Relaxed structures: TiGa3N4

One point defect at a time was put into TiGa3N4: N vacancy (next to 4 Ga and 2 Ti); Ti vacancy; N interstitial. The perfect cell has 32 atoms. Its lattice was held, and the atoms relaxed.

A neutral N vacancy (next to 4 Ga and 2 Ti) in TiGa3N4 (Pm-3m), 32-atom cell, relaxed in PBE (VASP):
{"group": "I4/mmm", "cell": {"a": 8.608, "c": 8.608}, "sites": [["Ga", "8f", 0.25, 0.25, 0.25], ["Ga", "8i", 0, 0.2456, 0], ["Ga", "8j", 0, 0.2419, 0.5], ["N", "2b", 0, 0, 0.5], ["N", "4c", 0, 0.5, 0], ["N", "8h", 0.2407, 0.2407, 0.5], ["N", "16n", 0, 0.2521, 0.2467], ["Ti", "4d", 0, 0.5, 0.25], ["Ti", "4e", 0, 0, 0.2171]]}

A neutral Ti vacancy in TiGa3N4 (Pm-3m), 32-atom cell, relaxed in PBE (VASP):
{"group": "R3", "cell": {"a": 12.174, "c": 7.455}, "sites": [["Ga", "9b", 0.0142, 0.2321, 0.233], ["Ga", "9b", 0.0719, 0.9133, 0.9179], ["Ga", "9b", 0.0797, 0.6838, 0.896], ["Ga", "9b", 0.1615, 0.1021, 0.5578], ["N", "3a", 0, 0, 0.7629], ["N", "9b", 0.0058, 0.522, 0.7634], ["N", "9b", 0.0202, 0.27, 0.7878], ["N", "9b", 0.0628, 0.1749, 0.4524], ["N", "9b", 0.1021, 0.6859, 0.4231], ["N", "9b", 0.1775, 0.0931, 0.0835], ["Ti", "9b", 0.149, 0.3455, 0.5672]]}

A neutral N interstitial in TiGa3N4 (Pm-3m), 32-atom cell, relaxed in PBE (VASP):
{"group": "Fmmm", "cell": {"a": 8.608, "b": 12.174, "c": 12.174}, "sites": [["Ga", "8d", 0.25, 0, 0.25], ["Ga", "8e", 0.25, 0.25, 0], ["Ga", "16m", 0, 0.1198, 0.3786], ["Ga", "16m", 0, 0.137, 0.1335], ["N", "4b", 0, 0, 0.5], ["N", "8c", 0, 0.25, 0.25], ["N", "8h", 0, 0.248, 0], ["N", "8i", 0, 0, 0.056], ["N", "8i", 0, 0, 0.2621], ["N", "32p", 0.246, 0.1274, 0.3744], ["Ti", "8f", 0.25, 0.25, 0.25], ["Ti", "8g", 0.237, 0, 0]]}
